Trigonal Cu2HgO3 from first principles

Cu2HgO3 was built from Cd2HgO3 (R-3m) by replacing Cd by Cu.

How was it computed?
We optimised the atoms and lattice with plane-wave r2SCAN in our DFT code, keeping the symmetry. For comparison we relaxed it with the hybrid HSE06 (our DFT code) and PBEsol (our DFT code).

Computing times, on virtual CPUs of a shared AMD EPYC server
Method | k-points | One run
r2SCAN (our DFT code) | 14×14×14 | 1.8 min on 1 CPU
PBEsol (our DFT code) | 14×14×14 | 80 s on 1 CPU
mBEEF (VASP) | 14×14×14 | not given
r2SCAN+D3(BJ)-ATM (our DFT code) | 14×14×14 | 58 s on 1 CPU
HSE06 (our DFT code) | 13×13×13 | 44 s on 16 CPUs
RPA@r2SCAN (VASP) | n/a | not given
One run is the wall time to compute the 6-atom cell from scratch, at fixed geometry with those k-points, plus any analysis of its bands, orbitals and charges, which differs between methods. The RPA's time for a cell covers about twenty starts of its program, on the primitive cell and several k-meshes, which count as one run.

A machine-learned potential finds that this structure, once disturbed, distorts and gains at least 95 meV per atom. HSE06 tends to make a metal's bands too wide and its moments too large, so a GGA is often nearer to measurement. The density of states is a broadened average over interpolated bands, and can be 20% or more from the value at the Fermi level itself. A review of the runs doubts the band gap and formation energy from HSE06 (our DFT code), as the run may have ended in a false, metastable or unconverged electronic or spin state.

What does the calculation predict?
Property | r2SCAN | HSE06 | PBEsol
Formation energy (eV/atom) | −0.463 | −0.102 | −0.408
Volume per atom (Å³) | 11.50 | 11.70 | 11.35
Bulk modulus (GPa) | n/a | n/a | 153
Density of states at E_F (states/eV per atom) | 0.67 | 0.51 | 0.65
Shear modulus (GPa) | n/a | n/a | 15
Debye temperature from elasticity (K) | n/a | n/a | 196

It has no band gap in r2SCAN, and the states at the Fermi level are mainly Cu d and O p. It has none in HSE06 either.

What is known of its stability?
At 0 K, r2SCAN finds it unstable, with imaginary vibration at the zone centre (down to 108i cm⁻¹). The RPA's numerical error is about 5 meV per atom in a crystal with a clear gap and 15 in one without, or at times three times that, so it doesn't resolve smaller differences. In RPA@r2SCAN (VASP), at the r2SCAN geometry, this crystal's formation energy from the elements is −0.439 eV/atom.

Where are the atoms?
The crystal is trigonal (R-3m). Its primitive cell in extended XYZ format, in Å:
6
Lattice="3.0766 0 0 -1.5383 -2.6644 0 0 1.7763 -8.4193" pbc="T T T"
O 1.538 0.888 -4.21
O 1.538 -0.888 -6.372
O 0 0 -2.047
Cu 1.538 -0.888 -3.031
Cu 0 0 -5.389
Hg 0 0 0